Relaxed structures: TaCr2

In TaCr2, one Cr atom in 16 was replaced by Na or Zr. All runs used one cell of 24 atoms, in which the atoms and the lattice relaxed.

Na substituting for Cr in TaCr2 (Fd-3m), 1 in 16, relaxed in r2SCAN:
{"group": "R-3m", "cell": {"a": 9.738, "c": 12.17}, "sites": [["Cr", "9d", 0, 0.5, 0.5], ["Cr", "18f", 0, 0.2501, 0], ["Cr", "18h", 0.085, 0.17, 0.6737], ["Na", "3b", 0, 0, 0.5], ["Ta", "6c", 0, 0, 0.1217], ["Ta", "18h", 0.0055, 0.5027, 0.8755]]}

Na substituting for Cr in TaCr2 (Fd-3m), 1 in 16, relaxed in PBEsol:
{"group": "R-3m", "cell": {"a": 9.685, "c": 12.107}, "sites": [["Cr", "9d", 0, 0.5, 0.5], ["Cr", "18f", 0, 0.2503, 0], ["Cr", "18h", 0.0849, 0.1698, 0.6737], ["Na", "3b", 0, 0, 0.5], ["Ta", "6c", 0, 0, 0.1216], ["Ta", "18h", 0.0056, 0.5028, 0.8755]]}

Na substituting for Cr in TaCr2 (Fd-3m), 1 in 16, relaxed in r2SCAN+rVV10:
{"group": "R-3m", "cell": {"a": 9.715, "c": 12.135}, "sites": [["Cr", "9d", 0, 0.5, 0.5], ["Cr", "18f", 0, 0.2501, 0], ["Cr", "18h", 0.0849, 0.1698, 0.6734], ["Na", "3b", 0, 0, 0.5], ["Ta", "6c", 0, 0, 0.1218], ["Ta", "18h", 0.0053, 0.5026, 0.8754]]}

Zr substituting for Cr in TaCr2 (Fd-3m), 1 in 16, relaxed in r2SCAN:
{"group": "R-3m", "cell": {"a": 9.82, "c": 12.136}, "sites": [["Cr", "9d", 0, 0.5, 0.5], ["Cr", "18f", 0, 0.2486, 0], ["Cr", "18h", 0.0865, 0.173, 0.6742], ["Ta", "6c", 0, 0, 0.1219], ["Ta", "18h", 0.0066, 0.5033, 0.8754], ["Zr", "3b", 0, 0, 0.5]]}

Zr substituting for Cr in TaCr2 (Fd-3m), 1 in 16, relaxed in PBEsol:
{"group": "R-3m", "cell": {"a": 9.768, "c": 12.058}, "sites": [["Cr", "9d", 0, 0.5, 0.5], ["Cr", "18f", 0, 0.2487, 0], ["Cr", "18h", 0.0863, 0.1726, 0.6741], ["Ta", "6c", 0, 0, 0.122], ["Ta", "18h", 0.0064, 0.5032, 0.8754], ["Zr", "3b", 0, 0, 0.5]]}

Zr substituting for Cr in TaCr2 (Fd-3m), 1 in 16, relaxed in r2SCAN+rVV10:
{"group": "R-3m", "cell": {"a": 9.797, "c": 12.103}, "sites": [["Cr", "9d", 0, 0.5, 0.5], ["Cr", "18f", 0, 0.2486, 0], ["Cr", "18h", 0.0864, 0.1728, 0.6741], ["Ta", "6c", 0, 0, 0.1219], ["Ta", "18h", 0.0065, 0.5032, 0.8754], ["Zr", "3b", 0, 0, 0.5]]}
